Relaxed structures: TiPdIn

The outermost plane of In on both faces of a (10-10) film of TiPdIn was replaced by Mg, Zn or Ga. The film has 12 atoms in its cell. They relaxed, at the in-plane lattice that an earlier step gave it.

A (10-10) film of TiPdIn, about 8 Å thick, relaxed in PBEsol (Quantum ESPRESSO):
12
Lattice="4.6133 0 0 0 5.4819 0 0 0 19.6588" pbc="T T F"
In 0 4.111 6.341
Pd 0 1.37 6.653
Ti 2.307 2.783 7.722
Ti 2.307 5.44 7.722
Pd 0 4.111 9.141
In 0 1.37 9.239
In 2.307 4.111 10.42
Pd 2.307 1.37 10.518
Ti 0 0.042 11.937
Ti 0 2.699 11.937
Pd 2.307 4.111 13.006
In 2.307 1.37 13.318

A (10-10) film of TiPdIn, about 8 Å thick, relaxed in r2SCAN (our DFT code):
12
Lattice="4.6133 0 0 0 5.4819 0 0 0 19.6588" pbc="T T F"
In 0 4.111 6.315
Pd 0 1.37 6.589
Ti 2.307 2.797 7.684
Ti 2.307 5.426 7.684
In 0 1.37 9.204
Pd 0 4.111 9.153
Pd 2.307 1.37 10.506
In 2.307 4.111 10.454
Ti 0 0.056 11.974
Ti 0 2.685 11.974
Pd 2.307 4.111 13.07
In 2.307 1.37 13.344

A (10-10) film of TiPdIn, about 8 Å thick, with Mg for the outermost In, relaxed in PBEsol (Quantum ESPRESSO):
12
Lattice="4.6133 0 0 0 5.4819 0 0 0 19.995" pbc="T T F"
Mg 0 4.111 6.127
Pd 0 1.37 7.103
Ti 2.307 2.747 7.768
Ti 2.307 5.476 7.768
Pd 0 4.111 8.763
In 0 1.37 9.673
In 2.307 4.111 10.322
Pd 2.307 1.37 11.232
Ti 0 0.006 12.227
Ti 0 2.735 12.227
Pd 2.307 4.111 12.892
Mg 2.307 1.37 13.868

A (10-10) film of TiPdIn, about 8 Å thick, with Mg for the outermost In, relaxed in r2SCAN (our DFT code):
12
Lattice="4.6133 0 0 0 5.4819 0 0 0 19.995" pbc="T T F"
Mg 0 4.111 6.041
Pd 0 1.37 7.095
Ti 2.307 2.768 7.685
Ti 2.307 5.455 7.685
Pd 0 4.111 8.681
In 0 1.37 9.689
In 2.307 4.111 10.306
Pd 2.307 1.37 11.314
Ti 0 0.027 12.31
Ti 0 2.714 12.31
Pd 2.307 4.111 12.9
Mg 2.307 1.37 13.954

A (10-10) film of TiPdIn, about 8 Å thick, with Zn for the outermost In, relaxed in PBEsol (Quantum ESPRESSO):
12
Lattice="4.6133 0 0 0 5.4819 0 0 0 19.995" pbc="T T F"
Zn 0 4.111 6.703
Pd 0 1.37 6.89
Ti 2.307 2.793 7.905
Ti 2.307 5.429 7.905
Pd 0 4.111 9.24
In 0 1.37 9.451
In 2.307 4.111 10.544
Pd 2.307 1.37 10.755
Ti 0 0.052 12.09
Ti 0 2.688 12.09
Pd 2.307 4.111 13.105
Zn 2.307 1.37 13.292

A (10-10) film of TiPdIn, about 8 Å thick, with Zn for the outermost In, relaxed in r2SCAN (our DFT code):
12
Lattice="4.6133 0 0 0 5.4819 0 0 0 19.995" pbc="T T F"
Zn 0 4.111 6.697
Pd 0 1.37 6.84
Ti 2.307 2.834 7.835
Ti 2.307 5.389 7.835
Pd 0 4.111 9.256
In 0 1.37 9.428
In 2.307 4.111 10.567
Pd 2.307 1.37 10.739
Ti 0 0.093 12.16
Ti 0 2.648 12.16
Pd 2.307 4.111 13.155
Zn 2.307 1.37 13.298

A (10-10) film of TiPdIn, about 8 Å thick, with Ga for the outermost In, relaxed in PBEsol (Quantum ESPRESSO):
12
Lattice="4.6133 0 0 0 5.4819 0 0 0 19.995" pbc="T T F"
Pd 0 1.37 6.759
Ga 0 4.111 6.852
Ti 2.307 2.827 7.85
Ti 2.307 5.396 7.85
In 0 1.37 9.344
Pd 0 4.111 9.426
Pd 2.307 1.37 10.569
In 2.307 4.111 10.651
Ti 0 0.086 12.145
Ti 0 2.655 12.145
Ga 2.307 1.37 13.143
Pd 2.307 4.111 13.236

A (10-10) film of TiPdIn, about 8 Å thick, with Ga for the outermost In, relaxed in r2SCAN (our DFT code):
12
Lattice="4.6133 0 0 0 5.4819 0 0 0 19.995" pbc="T T F"
Pd 0 1.37 6.705
Ga 0 4.111 6.834
Ti 2.307 2.828 7.81
Ti 2.307 5.395 7.81
In 0 1.37 9.32
Pd 0 4.111 9.425
Pd 2.307 1.37 10.57
In 2.307 4.111 10.675
Ti 0 0.087 12.185
Ti 0 2.654 12.185
Ga 2.307 1.37 13.161
Pd 2.307 4.111 13.29
